Nb2V2Pt (P2/c)

Nb2V2Pt was modelled from V4Pt (R-3m) by making a 2 + 2 superlattice of V and Nb (11-20) planes ({110} on the underlying cubic axes).

How was it computed?
We optimised the atoms and lattice with plane-wave r2SCAN in VASP, keeping the symmetry. For comparison we relaxed it with PBEsol (GPAW) and the machine-learned potential PET-MAD-S 1.6.

Computing times, on virtual CPUs of a shared Intel Xeon server
Method | k-points | One run
r2SCAN (VASP) | 6×5×4 | not given
r2SCAN (GPAW) | 6×5×4 | 25 min on 8 CPUs
PBEsol (GPAW) | 6×5×4 | 10 min on 8 CPUs
OFR2 (VASP) | 6×5×4 | not given
PET-MAD-S 1.6 | n/a | under 1 s on 1 CPU
One run is the wall time to compute the 20-atom cell from scratch, at fixed geometry with those k-points, plus any analysis of its bands, orbitals and charges, which differs between methods.

The density of states is a broadened average over interpolated bands, and can be 20% or more from the value at the Fermi level itself.

What does the calculation predict?
Property | Method and value
Formation energy (eV/atom) | r2SCAN gives −0.226, PBEsol gives −0.190, PET-MAD-S 1.6 gives −0.216
Volume per atom (Å³) | r2SCAN gives 15.50, PBEsol gives 15.17, PET-MAD-S 1.6 gives 15.59
Bulk modulus (GPa) | PET-MAD-S 1.6 gives 170
Density of states within 0.4 eV of E_F (states/eV per atom) | r2SCAN gives 1.04, PBEsol gives 1.10

It has no band gap in r2SCAN, and the states at the Fermi level are mainly V d and Nb d.

What is known of its stability?
At 0 K, PET-MAD-S 1.6 finds no imaginary vibration in a supercell of 80 atoms.

Where are the atoms?
data_Nb2V2Pt
_symmetry_space_group_name_H-M 'P2/c'
_symmetry_Int_Tables_number 13
_cell_length_a 5.222
_cell_length_b 8.789
_cell_length_c 7.777
_cell_angle_alpha 90
_cell_angle_beta 119.73
_cell_angle_gamma 90
loop_
_atom_site_label
_atom_site_fract_x
_atom_site_fract_y
_atom_site_fract_z
Nb1 0.3997 0.3626 0.0513
V1 0.3977 0.1129 0.5449
Nb2 0.2089 0.6327 0.1526
V2 0.2213 0.1125 0.1535
Pt1 0 0.3547 0.25
Pt2 0 0.1109 0.75